Relaxed structures: RuWN2

Films of RuWN2 with (11-20) faces were cut to different thicknesses. Each has the bulk's composition, and bare surfaces. The in-plane lattice was held at the bulk's, and all atoms relaxed.

RuWN2 (P3m1), relaxed in LDA (VASP):
{"group": "P3m1", "cell": {"a": 2.824, "c": 6.375}, "sites": [["N", "1a", 0, 0, 0.5356], ["N", "1c", "2/3", "1/3", 0.0235], ["Ru", "1a", 0, 0, 0.8484], ["W", "1c", "2/3", "1/3", 0.3425]]}

The (11-20) surface of RuWN2 (P3m1), 4.2 Å film, relaxed in LDA (VASP):
12
Lattice="6.3748 0 0 0 4.892 0 0 0 15.8248" pbc="T T F"
N 2.976 4.08 6.442
N 6.193 0.743 6.514
W 4.298 0.688 6.696
Ru 1.055 4.194 6.692
N 2.905 1.624 7.912
Ru 0.917 1.722 7.912
W 4.03 3.281 7.912
N 6.134 3.313 7.912
W 4.298 0.688 9.128
Ru 1.055 4.194 9.133
N 6.193 0.743 9.311
N 2.976 4.08 9.383

The (11-20) surface of RuWN2 (P3m1), 5.6 Å film, relaxed in LDA (VASP):
16
Lattice="6.3748 0 0 0 4.892 0 0 0 17.2372" pbc="T T F"
N 6.173 0.715 6.503
N 2.952 4.168 6.466
W 4.262 0.709 6.677
Ru 1.038 4.164 6.7
Ru 0.952 1.63 7.867
N 2.955 1.623 7.913
W 4.146 3.277 7.853
N 6.208 3.283 7.915
N 6.208 0.837 9.322
N 2.955 4.069 9.325
W 4.146 0.831 9.384
Ru 0.952 4.076 9.37
Ru 1.038 1.718 10.537
W 4.262 3.155 10.561
N 6.173 3.161 10.734
N 2.952 1.722 10.771

The (11-20) surface of RuWN2 (P3m1), 7.1 Å film, relaxed in LDA (VASP):
20
Lattice="6.3748 0 0 0 4.892 0 0 0 18.6496" pbc="T T F"
N 3.063 4.415 6.379
N 6.297 0.442 6.491
W 4.448 0.838 6.701
Ru 1.223 3.977 6.81
W 4.062 3.372 7.843
Ru 0.884 1.574 7.902
N 2.864 1.737 7.885
N 6.069 3.174 7.863
N 6.128 0.818 9.325
W 4.062 0.901 9.325
Ru 0.834 4.023 9.325
N 2.872 4.119 9.325
Ru 0.884 1.574 10.747
N 2.864 1.737 10.764
N 6.069 3.174 10.787
W 4.062 3.372 10.807
Ru 1.223 3.977 11.84
W 4.448 0.838 11.948
N 6.297 0.442 12.159
N 3.063 4.415 12.271

The (11-20) surface of RuWN2 (P3m1), 8.5 Å film, relaxed in LDA (VASP):
24
Lattice="6.3748 0 0 0 4.892 0 0 0 20.062" pbc="T T F"
N 6.326 0.354 6.505
N 3.061 4.513 6.454
W 4.499 0.944 6.716
Ru 1.213 3.897 6.844
N 5.786 2.822 7.141
Ru 0.907 1.532 7.755
W 4.027 3.36 7.794
N 2.901 1.719 7.959
N 6.254 0.926 9.284
W 4.191 0.9 9.36
Ru 0.936 4.176 9.387
N 2.929 4.209 9.351
Ru 0.936 1.73 10.675
N 2.929 1.763 10.711
W 4.191 3.346 10.702
N 6.254 3.372 10.778
N 2.901 4.165 12.103
W 4.027 0.914 12.267
Ru 0.907 3.978 12.307
N 5.786 0.376 12.921
Ru 1.213 1.451 13.218
W 4.499 3.39 13.346
N 3.061 2.067 13.608
N 6.326 2.8 13.557
